Computed properties of WNi2Cu (Fm-3m)

This crystal was derived from TiNi2Al (Fm-3m) by replacing Al by Au, then replacing Au by Cu, then replacing Ti by W.

Structure relaxed by PBEsol in the program GPAW. Also run on that structure: MS2 (VASP). Relaxed separately: the machine-learned potential PET-OMat-S and PBE (VASP).

Computing times, on virtual CPUs of a shared server
Method | k-points | One run
PBEsol (GPAW) | 10×10×10 | 2 min on 2 CPUs
PBE (VASP) | 10×10×10 | not given
MS2 (VASP) | 10×10×10 | not given
PET-OMat-S | n/a | under 1 s on 1 CPU
One run is the wall time to compute the 4-atom cell from scratch, at fixed geometry with those k-points, plus any analysis of its bands, orbitals and charges, which differs between methods.

A machine-learned potential finds that this structure, once disturbed, distorts and gains at least 44 meV per atom. The density of states is a broadened average over interpolated bands, and can be 20% or more from the value at the Fermi level itself. The properties listed below are for a state with no moment on Ni. The Fermi velocity is from interpolated bands, which at times puts it 10 to 20% too low.

data_WNi2Cu
_symmetry_space_group_name_H-M 'Fm-3m'
_symmetry_Int_Tables_number 225
_cell_length_a 5.757
_cell_length_b 5.757
_cell_length_c 5.757
_cell_angle_alpha 90
_cell_angle_beta 90
_cell_angle_gamma 90
loop_
_atom_site_label
_atom_site_fract_x
_atom_site_fract_y
_atom_site_fract_z
Cu1 0 0 0
W1 0 0 0.5
Ni1 0.25 0.25 0.25

Formation energy (eV/atom): PBEsol gives 0.097, PET-OMat-S gives 0.107, PBE gives 0.118
Volume per atom (Å³): PBEsol gives 11.92, PET-OMat-S gives 12.27, PBE gives 12.30
Density of states at E_F (states/eV per atom): PBEsol gives 0.86, MS2 gives 0.76, PBE gives 0.90
Mean Fermi velocity (10⁵ m/s): PBEsol gives 2.5, MS2 gives 2.8, PBE gives 2.4

It has no band gap in PBEsol, and the states at the Fermi level are mainly Ni d and W d.

At 0 K, PET-OMat-S finds it unstable against strain. In PBEsol it is unstable against its elements.